Relaxed structures: Hf2Cu2Ga

One point defect at a time was put into Hf2Cu2Ga: Cu vacancy; Cu interstitial. The perfect cell has 30 atoms. Its lattice was held, and the atoms relaxed.

A neutral Cu vacancy in Hf2Cu2Ga (P4/mbm), 30-atom cell, relaxed in r2SCAN:
{"group": "Amm2", "cell": {"a": 11.521, "b": 9.24, "c": 9.24}, "sites": [["Cu", "2a", 0, 0, 0.1213], ["Cu", "4c", 0.3275, 0, 0.8685], ["Cu", "4c", 0.3336, 0, 0.1295], ["Cu", "4d", 0, 0.13, 0.4981], ["Cu", "8f", 0.3305, 0.1303, 0.5022], ["Ga", "4d", 0, 0.2482, 0.2498], ["Ga", "8f", 0.3338, 0.2497, 0.2506], ["Hf", "2b", 0.5, 0, 0.3318], ["Hf", "2b", 0.5, 0, 0.6708], ["Hf", "4c", 0.1591, 0, 0.6732], ["Hf", "4c", 0.1667, 0, 0.3285], ["Hf", "4e", 0.5, 0.1693, 0.9998], ["Hf", "8f", 0.1651, 0.1698, 0.0001]]}

A neutral Cu vacancy in Hf2Cu2Ga (P4/mbm), 30-atom cell, relaxed in PBEsol:
{"group": "Amm2", "cell": {"a": 11.431, "b": 9.199, "c": 9.199}, "sites": [["Cu", "2a", 0, 0, 0.1219], ["Cu", "4c", 0.3284, 0, 0.8683], ["Cu", "4c", 0.3337, 0, 0.1293], ["Cu", "4d", 0, 0.13, 0.4984], ["Cu", "8f", 0.3301, 0.1303, 0.5023], ["Ga", "4d", 0, 0.2485, 0.25], ["Ga", "8f", 0.3334, 0.2496, 0.2505], ["Hf", "2b", 0.5, 0, 0.3322], ["Hf", "2b", 0.5, 0, 0.6705], ["Hf", "4c", 0.1582, 0, 0.6747], ["Hf", "4c", 0.1666, 0, 0.3286], ["Hf", "4e", 0.5, 0.1695, 0.9995], ["Hf", "8f", 0.1646, 0.1692, 0.9992]]}

A neutral Cu interstitial in Hf2Cu2Ga (P4/mbm), 30-atom cell, relaxed in r2SCAN:
{"group": "P4", "cell": {"a": 6.534, "c": 11.521}, "sites": [["Cu", "1a", 0, 0, 0.2695], ["Cu", "4d", 0.1182, 0.6474, 0.1665], ["Cu", "4d", 0.1278, 0.6334, 0.8302], ["Cu", "4d", 0.1291, 0.6318, 0.5028], ["Ga", "1a", 0, 0, 0.0745], ["Ga", "1a", 0, 0, 0.4977], ["Ga", "1a", 0, 0, 0.8299], ["Ga", "1b", 0.5, 0.5, 0.167], ["Ga", "1b", 0.5, 0.5, 0.5068], ["Ga", "1b", 0.5, 0.5, 0.8257], ["Hf", "4d", 0.169, 0.3299, 0.6667], ["Hf", "4d", 0.1804, 0.3467, 0.3371], ["Hf", "4d", 0.1832, 0.3519, 0.9956]]}

A neutral Cu interstitial in Hf2Cu2Ga (P4/mbm), 30-atom cell, relaxed in PBEsol:
{"group": "P4", "cell": {"a": 6.505, "c": 11.431}, "sites": [["Cu", "1a", 0, 0, 0.2692], ["Cu", "4d", 0.1179, 0.6483, 0.1666], ["Cu", "4d", 0.1278, 0.6338, 0.8303], ["Cu", "4d", 0.1291, 0.6322, 0.5029], ["Ga", "1a", 0, 0, 0.072], ["Ga", "1a", 0, 0, 0.4976], ["Ga", "1a", 0, 0, 0.8295], ["Ga", "1b", 0.5, 0.5, 0.1676], ["Ga", "1b", 0.5, 0.5, 0.5078], ["Ga", "1b", 0.5, 0.5, 0.8247], ["Hf", "4d", 0.1686, 0.33, 0.6667], ["Hf", "4d", 0.1809, 0.3477, 0.3371], ["Hf", "4d", 0.1842, 0.3539, 0.996]]}
